Relaxed structures: HfMn2P2

In HfMn2P2, every P atom was replaced by As or Sb. Each began in the structure of HfMn2P2, and the atoms and the lattice relaxed within its symmetry.

HfMn2P2 (I4/mmm), relaxed in vdW-DF3-opt2 (Quantum ESPRESSO):
{"group": "I4/mmm", "cell": {"a": 3.822, "c": 8.881}, "sites": [["Hf", "2a", 0, 0, 0], ["Mn", "4d", 0, 0.5, 0.25], ["P", "4e", 0, 0, 0.371]]}

HfMn2P2 (I4/mmm), relaxed in LDA (GPAW):
{"group": "I4/mmm", "cell": {"a": 3.769, "c": 8.809}, "sites": [["Hf", "2a", 0, 0, 0], ["Mn", "4d", 0, 0.5, 0.25], ["P", "4e", 0, 0, 0.3713]]}

HfMn2P2 (I4/mmm), relaxed in rSCAN (VASP):
{"group": "I4/mmm", "cell": {"a": 3.812, "c": 8.82}, "sites": [["Hf", "2a", 0, 0, 0], ["Mn", "4d", 0, 0.5, 0.25], ["P", "4e", 0, 0, 0.3708]]}

HfMn2P2 (I4/mmm), relaxed in HSEsol (our DFT code):
{"group": "I4/mmm", "cell": {"a": 3.791, "c": 8.669}, "sites": [["Hf", "2a", 0, 0, 0], ["Mn", "4d", 0, 0.5, 0.25], ["P", "4e", 0, 0, 0.3683]]}

HfMn2P2 (I4/mmm), relaxed in HSE06 (our DFT code):
{"group": "I4/mmm", "cell": {"a": 3.818, "c": 8.719}, "sites": [["Hf", "2a", 0, 0, 0], ["Mn", "4d", 0, 0.5, 0.25], ["P", "4e", 0, 0, 0.3683]]}

HfMn2As2 (I4/mmm), relaxed in vdW-DF3-opt2 (Quantum ESPRESSO):
{"group": "I4/mmm", "cell": {"a": 3.979, "c": 9.308}, "sites": [["As", "4e", 0, 0, 0.3684], ["Hf", "2a", 0, 0, 0], ["Mn", "4d", 0, 0.5, 0.25]]}

HfMn2As2 (I4/mmm), relaxed in LDA (GPAW):
{"group": "I4/mmm", "cell": {"a": 3.927, "c": 9.247}, "sites": [["As", "4e", 0, 0, 0.3688], ["Hf", "2a", 0, 0, 0], ["Mn", "4d", 0, 0.5, 0.25]]}

HfMn2As2 (I4/mmm), relaxed in rSCAN (VASP):
{"group": "I4/mmm", "cell": {"a": 3.981, "c": 9.266}, "sites": [["As", "4e", 0, 0, 0.3677], ["Hf", "2a", 0, 0, 0], ["Mn", "4d", 0, 0.5, 0.25]]}

HfMn2As2 (I4/mmm), relaxed in HSE06 (our DFT code):
{"group": "I4/mmm", "cell": {"a": 3.99, "c": 9.114}, "sites": [["As", "4e", 0, 0, 0.3657], ["Hf", "2a", 0, 0, 0], ["Mn", "4d", 0, 0.5, 0.25]]}

HfMn2Sb2 (I4/mmm), spin-polarized, unstable to distortion according to a learned potential, relaxed in PBEsol (our DFT code):
{"group": "I4/mmm", "cell": {"a": 3.727, "c": 13.495}, "sites": [["Hf", "2a", 0, 0, 0], ["Mn", "4d", 0, 0.5, 0.25], ["Sb", "4e", 0, 0, 0.3872]]}

HfMn2Sb2 (I4/mmm), spin-polarized, unstable to distortion according to a learned potential, relaxed in LDA (GPAW):
{"group": "I4/mmm", "cell": {"a": 3.69, "c": 13.146}, "sites": [["Hf", "2a", 0, 0, 0], ["Mn", "4d", 0, 0.5, 0.25], ["Sb", "4e", 0, 0, 0.3852]]}

HfMn2Sb2 (I4/mmm), spin-polarized, unstable to distortion according to a learned potential, relaxed in rSCAN (VASP):
{"group": "I4/mmm", "cell": {"a": 3.8, "c": 13.931}, "sites": [["Hf", "2a", 0, 0, 0], ["Mn", "4d", 0, 0.5, 0.25], ["Sb", "4e", 0, 0, 0.3902]]}

HfMn2Sb2 (I4/mmm), spin-polarized, unstable to distortion according to a learned potential, relaxed in HSEsol (our DFT code):
{"group": "I4/mmm", "cell": {"a": 3.801, "c": 13.986}, "sites": [["Hf", "2a", 0, 0, 0], ["Mn", "4d", 0, 0.5, 0.25], ["Sb", "4e", 0, 0, 0.3922]]}

HfMn2Sb2 (I4/mmm), spin-polarized, unstable to distortion according to a learned potential, relaxed in HSE06 (our DFT code):
{"group": "I4/mmm", "cell": {"a": 3.856, "c": 14.434}, "sites": [["Hf", "2a", 0, 0, 0], ["Mn", "4d", 0, 0.5, 0.25], ["Sb", "4e", 0, 0, 0.3939]]}

HfMn2As2 (I4/mmm), held on the lattice of HfMn2P2, relaxed in r2SCAN (our DFT code):
{"group": "I4/mmm", "cell": {"a": 3.819, "c": 8.839}, "sites": [["As", "4e", 0, 0, 0.3706], ["Hf", "2a", 0, 0, 0], ["Mn", "4d", 0, 0.5, 0.25]]}

HfMn2As2 (I4/mmm), held on the lattice of HfMn2P2, relaxed in PBEsol (our DFT code):
{"group": "I4/mmm", "cell": {"a": 3.794, "c": 8.857}, "sites": [["As", "4e", 0, 0, 0.3714], ["Hf", "2a", 0, 0, 0], ["Mn", "4d", 0, 0.5, 0.25]]}

HfMn2As2 (I4/mmm), held on the lattice of HfMn2P2, relaxed in LDA (GPAW):
{"group": "I4/mmm", "cell": {"a": 3.769, "c": 8.809}, "sites": [["As", "4e", 0, 0, 0.3713], ["Hf", "2a", 0, 0, 0], ["Mn", "4d", 0, 0.5, 0.25]]}

HfMn2As2 (I4/mmm), held on the lattice of HfMn2P2, relaxed in rSCAN (VASP):
{"group": "I4/mmm", "cell": {"a": 3.812, "c": 8.819}, "sites": [["As", "4e", 0, 0, 0.3705], ["Hf", "2a", 0, 0, 0], ["Mn", "4d", 0, 0.5, 0.25]]}

HfMn2As2 (I4/mmm), held on the lattice of HfMn2P2, relaxed in HSE06 (our DFT code):
{"group": "I4/mmm", "cell": {"a": 3.818, "c": 8.718}, "sites": [["As", "4e", 0, 0, 0.3687], ["Hf", "2a", 0, 0, 0], ["Mn", "4d", 0, 0.5, 0.25]]}
